Crystal record: Sc3Al2InN6 (C2/m)

Sc3Al2InN6 was derived from ScAlN2 (P4/mmm; itself made from ScN by substitution) by replacing 33.3% of the Al by Ga in an ordered pattern, then replacing Ga by In.

How was it computed?
Structure relaxed by PBEsol in our DFT code. Also run on that structure: the hybrid HSE06 (VASP). Relaxed separately: the machine-learned potential MACE-MPA-0.

Computing times, on virtual CPUs of a shared Intel Xeon (Granite Rapids) server
Method | k-points | One run
PBEsol (our DFT code) | 6×6×4 | 54 s on 1 CPU
r2SCAN (our DFT code) | 6×6×4 | 33 s on 1 CPU
HSE06 (VASP) | 3×3×2 | not given
MACE-MPA-0 | n/a | under 1 s on 1 CPU
One run is the wall time to compute the 12-atom cell from scratch, at fixed geometry with those k-points, plus any analysis of its bands, orbitals and charges, which differs between methods.

A machine-learned potential finds that this structure, once disturbed, distorts and gains at least 11 meV per atom.

What does the calculation predict?
Property | Method and value
Band gap (eV) | PBEsol gives 0.77, HSE06 gives 1.96
Formation energy (eV/atom) | PBEsol gives −1.314, MACE-MPA-0 gives −1.224
Volume per atom (Å³) | PBEsol gives 10.56, MACE-MPA-0 gives 10.90
Bulk modulus (GPa) | PBEsol gives 212, MACE-MPA-0 gives 203
Harmonic-mean electron mass (m_e) | PBEsol gives 0.266
Harmonic-mean hole mass (m_e) | PBEsol gives 0.29

In PBEsol the gap is direct; the valence edge is mainly N p; the conduction edge is mainly Sc d.

What is known of its stability?
At 0 K, PBEsol finds it unstable, with imaginary vibration at the zone centre (down to 145i cm⁻¹).

Where are the atoms?
Monoclinic, C2/m (No. 12), with a = 9.817 Å, b = 4.383 Å, c = 6.212 Å, β = 108.6°
N 4i (0.174, 0, 0.350), 2b (0, 1/2, 0), 4i (0.821, 0, 0.177), 2d (0, 1/2, 1/2)
In 2a (0, 0, 0)
Al 4i (0.328, 0, 0.657)
Sc 4i (0.333, 0, 0.169), 2c (0, 0, 1/2)